Au3In3Sn (R-3)

The starting structure is a calculated one from the Alexandria database (agm005906624).

The geometry is from r2SCAN (our DFT code, 500 eV cutoff) under symmetry constraints. Values from PBEsol (our DFT code) and the machine-learned potential PET-OMat-S follow a separate relaxation.

Computing times, on virtual CPUs of a shared AMD EPYC server
Method | k-points | One run
r2SCAN (our DFT code) | 5×5×5 | 1.7 min on 1 CPU
r2SCAN (VASP) | 5×5×5 | not given
PBEsol (our DFT code) | 5×5×5 | 60 s on 1 CPU
r2SCAN+SOC (our DFT code) | 5×5×5 | 76 s on 4 CPUs
MVS (VASP) | 5×5×5 | not given
HSE06 (our DFT code) | 5×5×5 | 75 s on 12 CPUs
PET-OMat-S | n/a | under 1 s on 1 CPU
One run is the wall time to compute the 14-atom cell from scratch, at fixed geometry with those k-points, plus any analysis of its bands, orbitals and charges, which differs between methods.

The density of states is a broadened average over interpolated bands, and can be 20% or more from the value at the Fermi level itself.

The crystal is trigonal (R-3). Its primitive cell in POSCAR format:
Au3In3Sn
1.0
4.1069 2.3711 5.7974
-4.1069 2.3711 5.7974
0 -4.7422 5.7974
In Sn Au
6 2 6
Direct
0.6111 0.8728 0.3203
0.3889 0.1272 0.6797
0.3203 0.6111 0.8728
0.6797 0.3889 0.1272
0.8728 0.3203 0.6111
0.1272 0.6797 0.3889
0.1626 0.1626 0.1626
0.8374 0.8374 0.8374
0.4388 0.7925 0.0532
0.5612 0.2075 0.9468
0.0532 0.4388 0.7925
0.9468 0.5612 0.2075
0.7925 0.0532 0.4388
0.2075 0.9468 0.5612

Formation energy (eV/atom): r2SCAN gives −0.145, PBEsol gives −0.126, PET-OMat-S gives −0.172
Volume per atom (Å³): r2SCAN gives 24.19, PBEsol gives 23.52, PET-OMat-S gives 25.63
Bulk modulus (GPa): PET-OMat-S gives 52
Density of states within 0.4 eV of E_F (states/eV per atom): r2SCAN gives 0.38, PBEsol gives 0.39
Highest phonon at Γ (cm⁻¹): PBEsol gives 149, PET-OMat-S gives 136

It has no band gap in r2SCAN. It has none in HSE06 either.

At 0 K, PBEsol finds almost no stiffness against one strain.